Relaxed structures: CdZnF4

In CdZnF4, every Zn atom was replaced by Be, Mg or Ca. Each began in the structure of CdZnF4, and the atoms and the lattice relaxed within its symmetry.

CdMgF4 (Cmmm), relaxed in PBEsol (GPAW):
{"group": "Cmmm", "cell": {"a": 6.955, "b": 6.962, "c": 3.241}, "sites": [["Cd", "2a", 0, 0, 0], ["F", "4h", 0.2161, 0, 0.5], ["F", "4i", 0, 0.3195, 0], ["Mg", "2c", 0, 0.5, 0.5]]}
